Crystal record: WVSe4 (P21/c)

The starting structure is that of VO2 (P2_1/c), with half of the V replaced by W and O replaced by Se in one ordered arrangement.

How was it computed?
PBEsol: plane-wave DFT (GPAW), gave the structure
HSE06: hybrid DFT (VASP), at the PBEsol geometry
r2SCAN+rVV10: meta-GGA DFT (VASP), at the PBEsol geometry

Computing times, on virtual CPUs of a shared server
Method | k-points | One run
PBEsol (GPAW) | 6×6×6 | 5.6 min on 8 CPUs
r2SCAN+rVV10 (VASP) | 6×6×6 | not given
HSE06 (VASP) | 3×4×3 | not given
One run is the wall time to compute the 12-atom cell from scratch, at fixed geometry with those k-points, plus any analysis of its bands, orbitals and charges, which differs between methods.

The density of states is a broadened average over interpolated bands, and can be 20% or more from the value at the Fermi level itself. The spins were started parallel.

What does the calculation predict?
Property | PBEsol | HSE06 | r2SCAN+rVV10
Formation energy (eV/atom) | −0.429 | n/a | n/a
Spin moment per atom (μB) | 0.20 | 0.30 | 0.27
Volume per atom (Å³) | 18.80 | n/a | n/a
Density of states within 0.4 eV of E_F (states/eV per atom) | 0.61 | n/a | 0.47

It has no band gap in PBEsol, and the states at the Fermi level are mainly V d and W d.

Where are the atoms?
data_WVSe4
_symmetry_space_group_name_H-M 'P21/c'
_symmetry_Int_Tables_number 14
_cell_length_a 6.583
_cell_length_b 5.475
_cell_length_c 7.073
_cell_angle_alpha 90
_cell_angle_beta 117.71
_cell_angle_gamma 90
loop_
_atom_site_label
_atom_site_fract_x
_atom_site_fract_y
_atom_site_fract_z
V1 0 0 0
Se1 0.8254 0.2971 0.1445
Se2 0.3191 0.2948 0.1462
W1 0.5 0 0